Computed properties of LaY3Pt4Bi4 (Cm)

The starting structure is that of YPtBi (F-43m), with 1/4 of the Y replaced by La in one ordered arrangement.

How was it computed?
We optimised the atoms and lattice with plane-wave PBEsol in VASP, keeping the symmetry. For comparison we relaxed it with the machine-learned potential PET-OMAD-S.

Computing times, on virtual CPUs of a shared server
Method | k-points | One run
PBEsol (VASP) | 6×6×3 | 3.8 min on 16 CPUs
PET-OMAD-S | n/a | under 1 s on 1 CPU
One run is the wall time to compute the 12-atom cell from scratch, at fixed geometry with those k-points, plus any analysis of its bands, orbitals and charges, which differs between methods.

Where are the atoms?
data_LaY3Pt4Bi4
_symmetry_space_group_name_H-M 'Cm'
_symmetry_Int_Tables_number 8
_cell_length_a 15.725
_cell_length_b 4.741
_cell_length_c 8.211
_cell_angle_alpha 90
_cell_angle_beta 100.03
_cell_angle_gamma 90
loop_
_atom_site_label
_atom_site_fract_x
_atom_site_fract_y
_atom_site_fract_z
Y1 0.3752 0 0.1245
Y2 0.8748 0 0.6254
Y3 0.6251 0 0.8747
La1 0.1248 0 0.3754
Pt1 0.1885 0 0.0565
Pt2 0.934 0 0.311
Pt3 0.6899 0 0.5705
Pt4 0.4378 0 0.813
Bi1 0.9992 0 0.9966
Bi2 0.7508 0 0.2467
Bi3 0.4974 0 0.5021
Bi4 0.2524 0 0.7536

What does the calculation predict?
Formation energy (eV/atom): PBEsol gives −1.045, PET-OMAD-S gives −1.043
Volume per atom (Å³): PBEsol gives 25.11, PET-OMAD-S gives 25.17
Bulk modulus (GPa): PET-OMAD-S gives 90

It has no band gap in PBEsol.

What is known of its stability?
At 0 K, PET-OMAD-S finds no imaginary vibration at the zone centre.